Relaxed structures: TiNbO4

In TiNbO4, every Nb atom was replaced by V or Ta. Each began in the structure of TiNbO4, and the atoms and the lattice relaxed within its symmetry.

TiVO4 (I-4m2), held on the lattice of TiNbO4, spin-polarized, relaxed in PBE (VASP):
{"group": "I-4m2", "cell": {"a": 3.925, "c": 9.791}, "sites": [["O", "4e", 0, 0, 0.2009], ["O", "4f", 0, 0.5, 0.5435], ["Ti", "2d", 0, 0.5, 0.75], ["V", "2a", 0, 0, 0]]}
